Relaxed structures from a DFT study of Fe on Zr's site in HfZrO4 (Cmmm)

They can include metastable forms and reference structures, such as a clean host or a free molecule. Learned potentials proposed many of the starting structures, and made any amorphous part.

A periodic cell (FeHf12O48Zr11, charge -2, atomic moments summing to 3.9 μB), relaxed in r2SCAN:
72
Lattice="6.855 -6.8707 0 -6.855 -6.8707 0 0 0 -9.7154" pbc="T T T"
Hf -3.425 -10.254 -9.694
Hf -3.426 -3.489 -9.696
O -0.026 -12.412 -8.1
Zr 0.002 -10.307 -8.1
O -3.424 -8.977 -8.098
O 3.429 -8.996 -8.1
O 0.029 -8.203 -8.1
Fe -3.426 -6.872 -8.098
Zr 3.429 -6.872 -8.1
O 0.029 -5.541 -8.099
O -3.428 -4.767 -8.102
O 3.429 -4.748 -8.099
Zr 0.002 -3.437 -8.1
O -0.026 -1.332 -8.101
Hf -3.426 -10.254 -6.504
O -1.34 -10.294 -6.48
O 1.343 -10.323 -6.479
Hf -6.821 -6.872 -6.484
Hf -0.035 -6.873 -6.482
O 2.092 -6.872 -6.48
O 4.765 -6.872 -6.481
Hf -3.426 -3.491 -6.506
O -1.341 -3.451 -6.481
O 1.343 -3.422 -6.479
O -4.833 -6.877 -6.401
O -2.022 -6.88 -6.41
O -0.034 -12.409 -4.855
Zr 0 -10.308 -4.86
O -3.422 -8.997 -4.852
O 3.43 -8.99 -4.866
O 0.033 -8.205 -4.853
Zr -3.425 -6.872 -4.927
Zr 3.428 -6.872 -4.869
O 0.031 -5.539 -4.854
O 3.43 -4.755 -4.864
O -3.422 -4.749 -4.855
Zr 0 -3.436 -4.86
O -0.035 -1.335 -4.854
O -1.343 -10.299 -3.24
O 1.347 -10.316 -3.244
Hf 3.429 -10.293 -3.243
Hf -6.83 -6.872 -3.243
O -4.788 -6.872 -3.244
O -2.064 -6.872 -3.238
Hf -0.022 -6.872 -3.241
O 2.083 -6.872 -3.243
O 4.774 -6.872 -3.241
Hf 3.429 -3.451 -3.241
O -1.343 -3.444 -3.24
O 1.347 -3.429 -3.244
O -0.029 -12.409 -1.631
Zr 0.004 -10.307 -1.624
O -3.429 -8.996 -1.629
O 3.427 -8.989 -1.62
O 0.036 -8.206 -1.629
Zr -3.426 -6.872 -1.556
Zr 3.43 -6.872 -1.614
O 0.037 -5.538 -1.63
O 3.427 -4.754 -1.618
O -3.429 -4.747 -1.631
Zr 0.004 -3.437 -1.624
O -0.028 -1.334 -1.631
O -4.83 -6.865 -0.072
O -2.019 -6.867 -0.081
O -1.34 -10.292 -0.006
O 1.344 -10.321 -0.004
Hf -6.817 -6.871 -0.002
Hf -0.031 -6.872 -0.001
O 2.093 -6.872 -0.003
O 4.766 -6.872 -0.004
O -1.34 -3.451 -0.006
O 1.344 -3.422 -0.004

A periodic cell (FeHf12O48Zr11, atomic moments summing to 3.9 μB), relaxed in r2SCAN:
72
Lattice="6.855 -6.8707 0 -6.855 -6.8707 0 0 0 -9.7154" pbc="T T T"
Hf -3.426 -10.274 -9.698
Hf -6.834 -6.872 -9.703
Hf -0.017 -6.872 -9.697
Hf -3.426 -3.473 -9.695
O -4.706 -6.875 -9.559
O -2.163 -6.875 -9.53
O -0.008 -12.417 -8.101
Zr 0.002 -10.307 -8.1
O -3.426 -8.992 -8.1
O 3.429 -8.982 -8.1
O 0.012 -8.197 -8.099
Fe -3.427 -6.884 -8.099
Zr 3.427 -6.872 -8.099
O 0.011 -5.547 -8.099
O 3.429 -4.76 -8.1
O -3.425 -4.749 -8.1
Zr 0.001 -3.437 -8.1
O -0.009 -1.326 -8.101
O -4.687 -6.875 -6.672
O -2.147 -6.875 -6.639
Hf -3.425 -10.274 -6.503
O -1.339 -10.317 -6.476
O 1.344 -10.295 -6.478
Hf -6.837 -6.872 -6.503
Hf -0.019 -6.872 -6.497
O 2.067 -6.871 -6.48
O 4.795 -6.871 -6.481
Hf -3.425 -3.473 -6.504
O -1.339 -3.426 -6.476
O 1.344 -3.448 -6.478
O 0.065 -12.428 -4.878
Zr 0.005 -10.306 -4.864
O -3.43 -8.969 -4.864
O 3.429 -8.984 -4.859
O -0.052 -8.186 -4.871
Zr -3.415 -6.872 -4.907
Zr 3.427 -6.873 -4.862
O -0.053 -5.557 -4.872
O -3.43 -4.776 -4.865
O 3.429 -4.759 -4.86
Zr 0.004 -3.437 -4.864
O 0.064 -1.315 -4.877
O -1.343 -10.328 -3.244
O 1.346 -10.288 -3.24
Hf 3.429 -10.293 -3.242
Hf -6.827 -6.871 -3.244
O -4.746 -6.872 -3.239
O -2.106 -6.872 -3.245
Hf -0.024 -6.871 -3.24
O 2.067 -6.87 -3.24
O 4.791 -6.87 -3.243
O 1.347 -3.457 -3.24
Hf 3.429 -3.451 -3.242
O -1.343 -3.416 -3.244
O 0.056 -12.427 -1.612
Zr 0 -10.307 -1.62
O -3.422 -8.968 -1.62
O 3.429 -8.984 -1.626
O -0.061 -8.185 -1.607
Zr -3.436 -6.872 -1.574
Zr 3.431 -6.873 -1.621
O -0.062 -5.558 -1.607
O -3.422 -4.776 -1.619
O 3.429 -4.759 -1.625
Zr -0.001 -3.436 -1.62
O 0.055 -1.316 -1.613
O -1.34 -10.319 -0.006
O 1.343 -10.296 -0.009
O 2.063 -6.871 -0.003
O 4.79 -6.871 -0.002
O -1.34 -3.424 -0.007
O 1.343 -3.446 -0.008

A periodic cell (FeHf12O48Zr11, charge +2, atomic moments summing to 3.7 μB), relaxed in r2SCAN:
72
Lattice="6.855 -6.8707 0 -6.855 -6.8707 0 0 0 -9.7154" pbc="T T T"
O -1.352 -10.29 -9.714
Hf 0.001 -6.872 -9.696
O 2.075 -6.871 -9.712
O 4.784 -6.872 -9.712
Hf -0.001 -0.001 -9.696
O -4.68 -6.871 -9.513
O -2.167 -6.875 -9.518
O -0.016 -12.415 -8.101
Zr 0.002 -10.307 -8.099
O 3.428 -9.041 -8.099
O -3.427 -8.807 -8.099
O 0.02 -8.198 -8.099
Fe -3.428 -6.879 -8.098
Zr 3.428 -6.875 -8.099
O 0.016 -5.545 -8.1
O -3.424 -4.926 -8.1
O 3.43 -4.7 -8.099
Zr 0.002 -3.436 -8.1
O -0.013 -1.327 -8.1
O -4.683 -6.87 -6.683
O -2.171 -6.874 -6.683
Hf -3.425 -10.285 -6.461
O -1.351 -10.291 -6.484
O 1.355 -10.322 -6.485
Hf 0.003 -6.872 -6.504
O 2.074 -6.87 -6.487
O 4.784 -6.871 -6.488
Hf -3.425 -3.467 -6.465
O -1.351 -3.45 -6.483
O 1.355 -3.422 -6.486
Hf 0.001 0 -6.505
O 0.064 -12.43 -4.88
Zr 0.002 -10.306 -4.863
O -3.427 -8.959 -4.86
O 3.427 -9 -4.876
O -0.058 -8.185 -4.881
Zr -3.426 -6.873 -4.879
Zr 3.429 -6.875 -4.861
O -0.061 -5.558 -4.881
O -3.427 -4.787 -4.86
O 3.428 -4.745 -4.877
Zr 0.003 -3.436 -4.863
O 0.063 -1.312 -4.88
O -1.345 -10.334 -3.243
O 1.348 -10.281 -3.242
Hf 3.429 -10.302 -3.242
Hf -6.835 -6.872 -3.242
O -4.745 -6.872 -3.237
O -2.106 -6.873 -3.244
Hf -0.015 -6.871 -3.243
O 2.074 -6.872 -3.241
O 4.785 -6.872 -3.242
O 1.348 -3.464 -3.242
O -1.345 -3.409 -3.243
Hf 3.429 -3.441 -3.243
O 0.063 -12.429 -1.603
Zr 0 -10.307 -1.622
O -3.426 -8.96 -1.623
O 3.43 -9 -1.608
O -0.06 -8.184 -1.605
Zr -3.424 -6.873 -1.601
Zr 3.43 -6.875 -1.623
O -0.061 -5.559 -1.604
O -3.424 -4.786 -1.623
O 3.431 -4.744 -1.607
Zr 0.001 -3.436 -1.622
O 0.063 -1.314 -1.603
Hf -3.426 -10.286 -0.023
O 1.353 -10.322 -0.001
Hf -3.426 -3.466 -0.018
O -1.351 -3.449 0.001
O 1.354 -3.421 -0.001

A periodic cell (FeHf12O48Zr11, charge -4), relaxed in r2SCAN:
72
Lattice="6.855 -6.8707 0 -6.855 -6.8707 0 0 0 -9.7154" pbc="T T T"
O 1.355 -10.315 -9.692
Hf -6.812 -6.864 -9.708
O 4.76 -6.891 -9.71
Hf -3.413 -3.524 -9.668
Hf 3.464 -3.475 -9.706
O 1.35 -3.422 -9.697
O -3.154 -9.012 -8.31
O -0.095 -12.391 -8.114
Zr -0.038 -10.288 -8.102
O 3.427 -8.949 -8.101
O 0.04 -8.2 -8.129
Zr 3.398 -6.83 -8.101
O 0.024 -5.53 -8.092
O -3.386 -4.666 -8.085
O 3.406 -4.739 -8.058
Zr -0.011 -3.433 -8.09
O 0.013 -1.314 -8.063
Fe -3.653 -7.56 -7.284
Hf -0.042 -13.684 -6.47
O 1.324 -10.314 -6.48
O -1.335 -10.234 -6.462
Hf -3.436 -10.014 -6.501
O -2.014 -7.021 -6.485
Hf -0.07 -6.877 -6.48
O 2.054 -6.9 -6.482
O 4.73 -6.868 -6.474
Hf -3.439 -3.488 -6.518
O -1.334 -3.417 -6.47
O 1.338 -3.395 -6.482
O -4.958 -6.586 -6.331
Zr -0.013 -10.294 -4.856
Zr -3.466 -6.935 -4.93
Zr 3.384 -6.844 -4.867
O -0.002 -5.535 -4.872
O 3.414 -4.75 -4.885
O -3.357 -4.748 -4.865
Zr 0.007 -3.421 -4.86
O -0.04 -1.325 -4.858
O -0.127 -12.388 -4.82
O 3.419 -8.974 -4.838
O 0.048 -8.197 -4.825
O -3.356 -9.011 -4.644
O 1.368 -10.348 -3.273
Hf -3.402 -3.468 -3.255
O -1.311 -10.325 -3.205
Hf -6.831 -6.868 -3.237
O -4.817 -6.875 -3.232
O -2.061 -6.862 -3.224
Hf -0.063 -6.857 -3.229
O 4.759 -6.879 -3.249
O 2.073 -6.848 -3.238
Hf 3.452 -3.536 -3.232
O -1.322 -3.447 -3.23
O 1.349 -3.448 -3.246
O -0.018 -12.416 -1.629
Zr 0.066 -10.307 -1.625
O -3.443 -9.048 -1.635
O 3.425 -9.007 -1.636
O 0.091 -8.211 -1.642
Zr 3.433 -6.932 -1.623
O 0.087 -5.517 -1.638
O -3.455 -4.76 -1.627
O 3.451 -4.828 -1.606
Zr 0.039 -3.429 -1.614
O -0.068 -1.335 -1.634
Zr -3.444 -6.929 -1.499
O -1.949 -6.836 -0.23
O -1.293 -10.375 -0.063
O -4.87 -6.927 -0.097
Hf -0.038 -6.857 -0.002
O 2.092 -6.858 -0.013
O -1.321 -3.426 -0.013

A periodic cell (FeHf12O48Zr11, charge -4, atomic moments summing to 3.9 μB), relaxed in r2SCAN:
72
Lattice="6.855 -6.8707 0 -6.855 -6.8707 0 0 0 -9.7154" pbc="T T T"
Hf -3.424 -10.251 -9.688
Hf -3.424 -3.49 -9.689
O -0.026 -12.42 -8.101
Zr 0.001 -10.308 -8.099
O -3.427 -8.989 -8.097
O 3.429 -8.996 -8.1
O 0.028 -8.195 -8.099
Fe -3.427 -6.873 -8.095
Zr 3.429 -6.872 -8.1
O 0.029 -5.549 -8.099
O -3.425 -4.755 -8.101
O 3.429 -4.749 -8.1
Zr 0.002 -3.437 -8.1
O -0.026 -1.324 -8.101
Hf -3.428 -10.255 -6.511
O -1.344 -10.288 -6.48
O 1.344 -10.322 -6.469
Hf -6.825 -6.873 -6.484
Hf -0.023 -6.873 -6.481
O 2.094 -6.873 -6.478
O 4.767 -6.872 -6.478
Hf -3.427 -3.492 -6.511
O -1.34 -3.457 -6.479
O 1.344 -3.422 -6.473
O -4.838 -6.873 -6.401
O -2.007 -6.872 -6.38
O -0.037 -12.417 -4.852
Zr -0.008 -10.309 -4.861
O -3.429 -8.993 -4.854
O 3.436 -8.995 -4.865
O 0.039 -8.2 -4.851
Zr -3.427 -6.87 -4.935
Zr 3.43 -6.872 -4.866
O 0.044 -5.545 -4.851
O -3.428 -4.75 -4.852
O 3.433 -4.75 -4.865
Zr -0.003 -3.437 -4.861
O -0.032 -1.328 -4.853
O -1.347 -10.293 -3.236
O 1.351 -10.322 -3.249
Hf 3.429 -10.292 -3.243
Hf -6.828 -6.872 -3.243
O -4.787 -6.872 -3.237
O -2.064 -6.871 -3.245
Hf -0.024 -6.872 -3.242
O 2.087 -6.872 -3.245
O 4.771 -6.872 -3.239
O -1.345 -3.453 -3.242
Hf 3.429 -3.452 -3.243
O 1.349 -3.422 -3.243
O -0.035 -12.415 -1.633
Zr 0.012 -10.306 -1.624
O -3.424 -8.995 -1.632
O 3.425 -8.995 -1.619
O 0.04 -8.198 -1.633
Zr 3.428 -6.872 -1.618
O 0.036 -5.545 -1.632
O -3.423 -4.751 -1.631
O 3.422 -4.748 -1.619
Zr 0.007 -3.436 -1.623
O -0.041 -1.328 -1.633
Zr -3.425 -6.874 -1.547
O -4.844 -6.872 -0.101
O -2.014 -6.871 -0.082
O -1.341 -10.293 -0.016
O 1.346 -10.327 -0.003
Hf -6.828 -6.872 -0.003
Hf -0.027 -6.871 0
O 2.091 -6.872 -0.006
O 4.764 -6.871 -0.006
O -1.341 -3.451 -0.011
O 1.344 -3.416 -0.005

A periodic cell (FeHf12O48Zr11, charge -1, atomic moments summing to 4.8 μB), relaxed in r2SCAN:
72
Lattice="6.855 -6.8707 0 -6.855 -6.8707 0 0 0 -9.7154" pbc="T T T"
Hf -3.426 -10.257 -9.701
Hf -6.813 -6.872 -9.71
O -4.766 -6.872 -9.684
O -2.086 -6.872 -9.684
Hf -0.038 -6.872 -9.71
Hf -3.426 -3.487 -9.701
O -0.014 -12.415 -8.099
Zr 0.002 -10.307 -8.1
O -3.426 -8.951 -8.1
O 3.429 -9.002 -8.1
O 0.016 -8.2 -8.1
Fe -3.426 -6.872 -8.1
Zr 3.429 -6.872 -8.1
O 0.017 -5.544 -8.1
O -3.426 -4.794 -8.1
O 3.429 -4.742 -8.1
Zr 0.001 -3.437 -8.1
O -0.013 -1.329 -8.099
Hf -3.426 -10.257 -6.499
O -1.342 -10.299 -6.479
O 1.345 -10.316 -6.479
Hf -6.814 -6.872 -6.489
O -4.765 -6.872 -6.515
O -2.086 -6.872 -6.515
Hf -0.038 -6.872 -6.49
O 2.078 -6.872 -6.483
O 4.78 -6.872 -6.483
Hf -3.426 -3.488 -6.499
O -1.342 -3.445 -6.479
O 1.345 -3.428 -6.479
O 0.008 -12.418 -4.862
Zr 0.002 -10.307 -4.863
O -3.426 -8.984 -4.851
O 3.429 -8.99 -4.87
O -0.006 -8.197 -4.862
Zr -3.426 -6.872 -4.91
Zr 3.429 -6.872 -4.872
O -0.005 -5.547 -4.862
O -3.426 -4.761 -4.851
O 3.429 -4.754 -4.87
Zr 0.001 -3.437 -4.863
O 0.008 -1.326 -4.862
O -1.343 -10.315 -3.242
O 1.346 -10.3 -3.242
Hf 3.429 -10.289 -3.242
Hf -6.834 -6.872 -3.241
O -4.77 -6.872 -3.242
O -2.082 -6.872 -3.241
Hf -0.017 -6.872 -3.242
O 2.079 -6.872 -3.242
O 4.779 -6.872 -3.242
Hf 3.429 -3.455 -3.242
O -1.343 -3.429 -3.242
O 1.346 -3.444 -3.242
O 0.009 -12.418 -1.622
Zr 0.002 -10.307 -1.62
O -3.426 -8.983 -1.633
O 3.429 -8.99 -1.614
O -0.005 -8.197 -1.622
Zr -3.425 -6.872 -1.573
Zr 3.429 -6.872 -1.613
O -0.005 -5.547 -1.622
O -3.426 -4.761 -1.634
O 3.429 -4.754 -1.614
Zr 0.002 -3.437 -1.62
O 0.009 -1.326 -1.622
O -1.342 -10.299 -0.005
O 1.345 -10.316 -0.005
O 2.078 -6.872 -0.001
O 4.781 -6.872 -0.001
O -1.342 -3.445 -0.005
O 1.345 -3.428 -0.005

A periodic cell (FeHf12O48Zr11, charge +1, atomic moments summing to 2.9 μB), relaxed in r2SCAN:
72
Lattice="6.855 -6.8707 0 -6.855 -6.8707 0 0 0 -9.7154" pbc="T T T"
Hf -6.842 -6.872 -9.697
Hf -0.006 -6.872 -9.696
O 2.072 -6.872 -9.714
O 4.788 -6.872 -9.713
O -4.684 -6.873 -9.518
O -2.17 -6.873 -9.512
O -0.015 -12.418 -8.099
Zr 0.002 -10.307 -8.1
O 3.429 -9.031 -8.1
O -3.426 -8.845 -8.1
O 0.018 -8.197 -8.101
Fe -3.426 -6.876 -8.099
Zr 3.428 -6.873 -8.1
O 0.018 -5.547 -8.1
O -3.426 -4.896 -8.1
O 3.429 -4.712 -8.1
Zr 0.001 -3.437 -8.1
O -0.015 -1.326 -8.099
O -4.681 -6.873 -6.688
O -2.168 -6.873 -6.681
Hf -3.426 -10.265 -6.482
O -1.346 -10.3 -6.479
O 1.349 -10.313 -6.48
Hf -6.847 -6.872 -6.503
Hf -0.01 -6.872 -6.503
O 2.071 -6.872 -6.487
O 4.786 -6.872 -6.486
Hf -3.426 -3.482 -6.484
O -1.346 -3.443 -6.479
O 1.35 -3.43 -6.48
O 0.065 -12.43 -4.877
Zr 0.003 -10.306 -4.865
O -3.428 -8.961 -4.86
O 3.428 -8.998 -4.877
O -0.059 -8.184 -4.876
Zr -3.421 -6.872 -4.891
Zr 3.427 -6.873 -4.863
O -0.059 -5.56 -4.876
O -3.428 -4.783 -4.86
O 3.428 -4.745 -4.877
Zr 0.002 -3.437 -4.865
O 0.065 -1.314 -4.877
O -1.345 -10.336 -3.243
O 1.348 -10.279 -3.241
Hf 3.429 -10.292 -3.242
Hf -6.832 -6.872 -3.242
O -4.74 -6.872 -3.241
O -2.111 -6.872 -3.242
Hf -0.02 -6.872 -3.242
O 2.074 -6.872 -3.241
O 4.785 -6.872 -3.243
O 1.348 -3.465 -3.241
Hf 3.429 -3.451 -3.242
O -1.345 -3.408 -3.243
O 0.062 -12.43 -1.608
Zr 0.001 -10.308 -1.619
O -3.424 -8.961 -1.625
O 3.43 -8.998 -1.607
O -0.061 -8.184 -1.607
Zr -3.43 -6.872 -1.59
Zr 3.431 -6.873 -1.62
O -0.061 -5.559 -1.607
O -3.424 -4.783 -1.624
O 3.43 -4.746 -1.607
Zr 0.001 -3.436 -1.619
O 0.062 -1.313 -1.608
Hf -3.426 -10.265 -0.002
O -1.347 -10.301 -0.004
O 1.35 -10.315 -0.005
Hf -3.426 -3.482 0
O -1.346 -3.442 -0.004
O 1.35 -3.429 -0.005

A periodic cell (FeHf12O48Zr11, charge +2, net moment 4 μB), relaxed in HSE06:
72
Lattice="6.855 -6.8707 0 -6.855 -6.8707 0 0 0 -9.7154" pbc="T T T"
Hf -0.005 -13.735 -9.697
O -1.356 -10.278 -9.704
Hf 0.006 -6.864 -9.697
O 1.36 -3.407 -9.703
O -4.658 -6.845 -9.491
O -2.193 -6.844 -9.493
O -0.029 -12.401 -8.1
Zr 0.011 -10.299 -8.1
O 3.429 -9.039 -8.1
O -3.426 -8.734 -8.1
O 0.029 -8.195 -8.1
Zr 3.428 -6.9 -8.1
Fe -3.427 -6.737 -8.099
O 0.032 -5.53 -8.1
O -3.425 -4.903 -8.1
O 3.429 -4.739 -8.1
Zr -0.007 -3.428 -8.099
O -0.026 -1.324 -8.1
O -4.658 -6.844 -6.708
O -2.193 -6.846 -6.708
Hf -0.004 -13.735 -6.503
O -1.356 -10.277 -6.496
O 1.336 -10.311 -6.477
Hf 0.007 -6.864 -6.503
O 2.091 -6.876 -6.481
O 4.767 -6.877 -6.481
Hf -3.426 -3.456 -6.455
O -1.333 -3.441 -6.478
O 1.359 -3.407 -6.496
Hf 3.429 -3.527 -6.416
O 0.051 -12.413 -4.878
Zr -0.002 -10.296 -4.861
O -3.426 -8.98 -4.882
O 3.429 -9.015 -4.867
O -0.066 -8.183 -4.878
Zr -3.425 -6.892 -4.888
Zr 3.43 -6.915 -4.852
O -0.048 -5.543 -4.878
O -3.425 -4.808 -4.869
Zr 0.006 -3.426 -4.861
O 0.07 -1.313 -4.878
O 3.429 -4.78 -4.844
Hf -3.426 -10.277 -3.241
O -1.34 -10.328 -3.242
O 1.333 -10.282 -3.242
Hf -6.835 -6.862 -3.242
O -4.724 -6.883 -3.242
O -2.127 -6.884 -3.242
Hf -0.016 -6.862 -3.241
O 2.089 -6.894 -3.242
O 4.769 -6.895 -3.242
Hf -3.426 -3.475 -3.242
O 1.343 -3.457 -3.242
O -1.329 -3.41 -3.242
O 0.051 -12.413 -1.606
Zr -0.003 -10.297 -1.622
O -3.426 -8.979 -1.602
O 3.429 -9.015 -1.617
O -0.066 -8.184 -1.606
Zr -3.425 -6.892 -1.595
Zr 3.428 -6.915 -1.632
O -0.048 -5.543 -1.606
O -3.426 -4.808 -1.615
O 3.43 -4.78 -1.639
Zr 0.006 -3.426 -1.623
O 0.07 -1.312 -1.606
Hf 3.429 -3.527 -0.069
O 1.337 -10.312 -0.006
O 2.09 -6.876 -0.003
O 4.768 -6.876 -0.003
Hf -3.426 -3.456 -0.029
O -1.333 -3.44 -0.007

A periodic cell (FeHf12O48Zr11, charge +1, net moment 3 μB), relaxed in HSE06:
72
Lattice="6.855 -6.8707 0 -6.855 -6.8707 0 0 0 -9.7154" pbc="T T T"
Hf -6.851 -6.872 -9.692
Hf -0.002 -6.872 -9.693
O 2.086 -6.872 -9.713
O 4.77 -6.872 -9.713
O -4.667 -6.873 -9.523
O -2.187 -6.873 -9.518
O -0.019 -12.409 -8.1
Zr 0.002 -10.307 -8.099
O 3.429 -9.03 -8.1
O -3.426 -8.828 -8.1
O 0.023 -8.205 -8.1
Fe -3.426 -6.875 -8.099
Zr 3.429 -6.873 -8.1
O 0.022 -5.539 -8.1
O -3.426 -4.912 -8.1
O 3.429 -4.713 -8.1
Zr 0.002 -3.436 -8.099
O -0.019 -1.335 -8.1
O -4.664 -6.873 -6.682
O -2.184 -6.873 -6.676
Hf -3.426 -10.269 -6.473
O -1.336 -10.296 -6.48
O 1.339 -10.317 -6.481
Hf -6.851 -6.872 -6.507
Hf -0.001 -6.872 -6.506
O 2.088 -6.872 -6.487
O 4.772 -6.872 -6.486
Hf -3.426 -3.478 -6.474
O -1.335 -3.447 -6.48
O 1.339 -3.426 -6.481
O 0.063 -12.424 -4.879
Zr 0.002 -10.308 -4.865
O -3.427 -8.952 -4.858
O 3.429 -8.992 -4.875
O -0.058 -8.19 -4.878
Zr -3.424 -6.872 -4.879
Zr 3.428 -6.873 -4.864
O -0.059 -5.554 -4.878
O -3.427 -4.792 -4.858
O 3.429 -4.752 -4.876
Zr 0.002 -3.436 -4.865
O 0.063 -1.319 -4.879
O -1.332 -10.335 -3.243
O 1.335 -10.28 -3.241
Hf 3.429 -10.295 -3.242
Hf -6.837 -6.872 -3.243
O -4.737 -6.872 -3.24
O -2.115 -6.872 -3.244
Hf -0.014 -6.872 -3.242
O 2.089 -6.872 -3.242
O 4.769 -6.872 -3.243
O 1.335 -3.465 -3.241
O -1.332 -3.409 -3.243
Hf 3.429 -3.449 -3.242
O 0.062 -12.425 -1.605
Zr 0.001 -10.307 -1.619
O -3.425 -8.952 -1.626
O 3.429 -8.992 -1.608
O -0.059 -8.19 -1.605
Zr -3.427 -6.872 -1.603
Zr 3.43 -6.873 -1.621
O -0.06 -5.553 -1.605
O -3.425 -4.792 -1.625
O 3.429 -4.752 -1.608
Zr 0.001 -3.436 -1.619
O 0.061 -1.319 -1.605
Hf -3.426 -10.269 -0.011
O -1.335 -10.297 -0.003
O 1.338 -10.318 -0.004
Hf -3.426 -3.477 -0.009
O -1.335 -3.447 -0.003
O 1.339 -3.425 -0.004

A periodic cell (FeHf12O48Zr11, net moment 4 μB), relaxed in HSE06:
72
Lattice="6.855 -6.8707 0 -6.855 -6.8707 0 0 0 -9.7154" pbc="T T T"
Hf -3.426 -10.276 -9.695
Hf -6.838 -6.872 -9.697
Hf -0.012 -6.872 -9.693
Hf -3.426 -3.47 -9.693
O -4.689 -6.874 -9.564
O -2.178 -6.874 -9.538
O -0.011 -12.409 -8.101
Zr 0.002 -10.307 -8.1
O -3.425 -8.98 -8.1
O 3.429 -8.973 -8.1
O 0.015 -8.206 -8.099
Fe -3.427 -6.88 -8.098
Zr 3.428 -6.872 -8.1
O 0.014 -5.538 -8.099
O -3.426 -4.758 -8.1
O 3.429 -4.768 -8.099
Zr 0.001 -3.436 -8.099
O -0.012 -1.335 -8.101
O -4.674 -6.874 -6.663
O -2.162 -6.874 -6.635
Hf -3.425 -10.275 -6.504
O -1.328 -10.315 -6.476
O 1.332 -10.297 -6.477
Hf -6.842 -6.873 -6.507
Hf -0.014 -6.872 -6.501
O 2.082 -6.872 -6.479
O 4.78 -6.872 -6.479
Hf -3.425 -3.47 -6.507
O -1.328 -3.428 -6.475
O 1.333 -3.446 -6.478
O 0.065 -12.423 -4.879
Zr 0.003 -10.307 -4.867
O -3.43 -8.962 -4.865
O 3.429 -8.978 -4.858
O -0.053 -8.192 -4.872
Zr -3.416 -6.872 -4.898
Zr 3.427 -6.873 -4.861
O -0.054 -5.551 -4.873
O -3.43 -4.782 -4.865
O 3.429 -4.766 -4.859
Zr 0.004 -3.436 -4.867
O 0.064 -1.321 -4.878
O -1.33 -10.328 -3.244
O 1.333 -10.287 -3.24
Hf 3.429 -10.291 -3.242
Hf -6.83 -6.872 -3.245
O -4.739 -6.872 -3.239
O -2.113 -6.872 -3.245
Hf -0.021 -6.872 -3.24
O 2.08 -6.871 -3.241
O 4.778 -6.871 -3.243
O 1.333 -3.457 -3.24
Hf 3.429 -3.453 -3.243
O -1.329 -3.416 -3.244
O 0.057 -12.423 -1.611
Zr 0 -10.308 -1.617
O -3.422 -8.963 -1.619
O 3.429 -8.978 -1.626
O -0.061 -8.192 -1.607
Zr -3.435 -6.872 -1.584
Zr 3.431 -6.873 -1.622
O -0.062 -5.552 -1.606
O -3.422 -4.782 -1.618
O 3.429 -4.765 -1.625
Zr 0 -3.436 -1.617
O 0.056 -1.321 -1.612
O -1.329 -10.317 -0.006
O 1.331 -10.298 -0.009
O 2.078 -6.871 -0.005
O 4.776 -6.871 -0.005
O -1.329 -3.426 -0.007
O 1.331 -3.445 -0.008

A periodic cell (FeHf12O48Zr11, charge -1, net moment 5 μB), relaxed in HSE06:
72
Lattice="6.855 -6.8707 0 -6.855 -6.8707 0 0 0 -9.7154" pbc="T T T"
Hf -3.426 -10.257 -9.701
Hf -6.813 -6.872 -9.71
O -4.753 -6.872 -9.684
O -2.099 -6.872 -9.684
Hf -0.038 -6.872 -9.71
Hf -3.426 -3.487 -9.701
O -0.014 -12.408 -8.1
Zr 0.002 -10.307 -8.1
O 3.429 -8.996 -8.1
O -3.426 -8.944 -8.1
O 0.017 -8.207 -8.1
Fe -3.426 -6.872 -8.1
Zr 3.429 -6.872 -8.1
O 0.017 -5.537 -8.1
O -3.426 -4.8 -8.1
O 3.429 -4.749 -8.1
Zr 0.001 -3.437 -8.1
O -0.013 -1.336 -8.1
Hf -3.426 -10.257 -6.499
O -1.329 -10.299 -6.479
O 1.333 -10.316 -6.479
Hf -6.814 -6.872 -6.489
O -4.753 -6.872 -6.515
O -2.099 -6.872 -6.515
Hf -0.038 -6.872 -6.49
O 2.09 -6.872 -6.483
O 4.768 -6.872 -6.483
Hf -3.426 -3.488 -6.499
O -1.33 -3.445 -6.479
O 1.333 -3.428 -6.479
O 0.008 -12.411 -4.862
Zr 0.002 -10.307 -4.863
O -3.426 -8.977 -4.851
O 3.429 -8.983 -4.87
O -0.006 -8.203 -4.862
Zr -3.426 -6.872 -4.91
Zr 3.429 -6.872 -4.872
O -0.005 -5.541 -4.862
O -3.426 -4.767 -4.851
O 3.429 -4.761 -4.87
Zr 0.001 -3.437 -4.863
O 0.008 -1.333 -4.862
O -1.33 -10.315 -3.242
O 1.333 -10.3 -3.242
Hf 3.429 -10.289 -3.242
Hf -6.834 -6.872 -3.241
O -4.757 -6.872 -3.242
O -2.094 -6.872 -3.241
Hf -0.017 -6.872 -3.242
O 2.092 -6.872 -3.242
O 4.767 -6.872 -3.242
Hf 3.429 -3.455 -3.242
O -1.33 -3.429 -3.242
O 1.333 -3.444 -3.242
O 0.009 -12.411 -1.622
Zr 0.002 -10.307 -1.62
O -3.426 -8.976 -1.633
O 3.429 -8.983 -1.614
O -0.005 -8.203 -1.622
Zr -3.425 -6.872 -1.573
Zr 3.429 -6.872 -1.612
O -0.005 -5.54 -1.622
O -3.426 -4.767 -1.634
O 3.429 -4.761 -1.614
Zr 0.002 -3.437 -1.62
O 0.009 -1.333 -1.622
O -1.33 -10.299 -0.005
O 1.333 -10.316 -0.005
O 2.09 -6.872 -0.001
O 4.768 -6.872 -0.001
O -1.33 -3.445 -0.005
O 1.333 -3.428 -0.005
